Crystal record: Ta2Ru4NiPt (P4/mmm)

This crystal was built from TaRu2Ni (P4/mmm) by making a 1 + 1 superlattice of Ni and Co (001) planes, then replacing Co by Pt.

Method
r2SCAN: meta-GGA DFT (VASP), gave the structure
HSE06: hybrid DFT (VASP), at the r2SCAN geometry
SevenNet-0: machine-learned potential, relaxed for itself
AM05: plane-wave DFT (VASP), at the r2SCAN geometry

Computing times, on virtual CPUs of a shared AMD EPYC server
Method | k-points | One run
r2SCAN (VASP) | 10×10×5 | not given
r2SCAN (GPAW) | 10×10×5 | 5.2 min on 8 CPUs
AM05 (VASP) | 10×10×5 | not given
TM (VASP) | 10×10×5 | not given
LAK (VASP) | 10×10×5 | not given
HSE06 (VASP) | 8×8×4 | not given
SevenNet-0 | n/a | under 1 s on 1 CPU
One run is the wall time to compute the 8-atom cell from scratch, at fixed geometry with those k-points, plus any analysis of its bands, orbitals and charges, which differs between methods. HSE06 (VASP) takes its exact exchange from every second k-point along each axis.

The properties listed below are for a state with no moment on Ni. HSE06 tends to make a metal's bands too wide and its moments too large, so a GGA is often nearer to measurement. The density of states is a broadened average over interpolated bands, and can be 20% or more from the value at the Fermi level itself.

Properties
Property | Method and value
Formation energy (eV/atom) | r2SCAN gives −0.381, SevenNet-0 gives −0.295
Volume per atom (Å³) | r2SCAN gives 14.29, SevenNet-0 gives 14.71
Bulk modulus (GPa) | SevenNet-0 gives 266
Density of states at E_F (states/eV per atom) | r2SCAN gives 0.78, HSE06 gives 0.44, AM05 gives 0.86

It has no band gap in r2SCAN, and the states at the Fermi level are mainly Ru d. It has none in HSE06 either.

Stability
At 0 K, SevenNet-0 finds no imaginary vibration in a supercell of 32 atoms.

Structure
The crystal is tetragonal (P4/mmm). Its primitive cell in POSCAR format:
Ta2Ru4NiPt
1.0
0 2.7487 -2.7487
0 2.7487 2.7487
7.5662 0 0
Pt Ni Ru Ta
1 1 4 2
Direct
0.5 0.5 0
0.5 0.5 0.5
0 0.5 0.2576
0 0.5 0.7424
0.5 0 0.2576
0.5 0 0.7424
0 0 0
0 0 0.5